Al3S4 (Fd-3m)

The starting structure is that of Fe3O4 (Fd-3m), with O replaced by S and Fe replaced by Al.

Method
We optimised the atoms and lattice with plane-wave PBEsol in VASP, keeping the symmetry. For comparison we relaxed it with the machine-learned potential PET-MAD-S 1.6.

Computing times, on virtual CPUs of a shared server
Method | k-points | One run
PBEsol (VASP) | 6×6×6 | 55 s on 1 CPU
LAK (VASP) | 6×6×6 | 3.7 min on 1 CPU
PET-MAD-S 1.6 | n/a | under 1 s on 1 CPU
One run is the wall time to compute the 14-atom cell from scratch, at fixed geometry with those k-points, plus any analysis of its bands, orbitals and charges, which differs between methods.

The density of states is a broadened average over interpolated bands, and can be 20% or more from the value at the Fermi level itself. PBEsol: This metal's shear constants change too much with the k-mesh or smearing to give. The formation energy's elemental references include the S8 molecule. The k-mesh alone can make changes of about 3% in the density of states, so its trend here is hardly resolved.

Properties
Property | Method and value
Formation energy (eV/atom) | PBEsol gives −0.969, PET-MAD-S 1.6 gives −1.096
Volume per atom (Å³) | PBEsol gives 17.83, PET-MAD-S 1.6 gives 18.20
Bulk modulus (GPa) | PBEsol gives 89, PET-MAD-S 1.6 gives 83
Density of states within 0.4 eV of E_F (states/eV per atom) | PBEsol gives 0.23
Highest phonon at Γ (cm⁻¹) | PBEsol gives 397, PET-MAD-S 1.6 gives 406

It has no band gap in PBEsol.

Stability
At 0 K, PBEsol finds no imaginary vibration at the zone centre.

Structure
The crystal is cubic (Fd-3m). Its primitive cell in extended XYZ format, in Å:
14
Lattice="4.9976 3.5338 3.5338 4.9976 3.5338 -3.5338 0 7.0677 0" pbc="T T T"
Al 0 0 0
Al 6.247 5.301 0
Al 6.247 8.835 0
Al 2.499 3.534 0
Al 3.748 7.068 -1.767
Al 3.748 7.068 1.767
S 6.32 10.601 1.663
S 3.821 8.731 0
S 3.821 5.404 0
S 8.673 8.938 0
S 6.174 7.068 1.663
S 8.673 12.265 0
S 6.174 7.068 -1.663
S 6.32 10.601 -1.663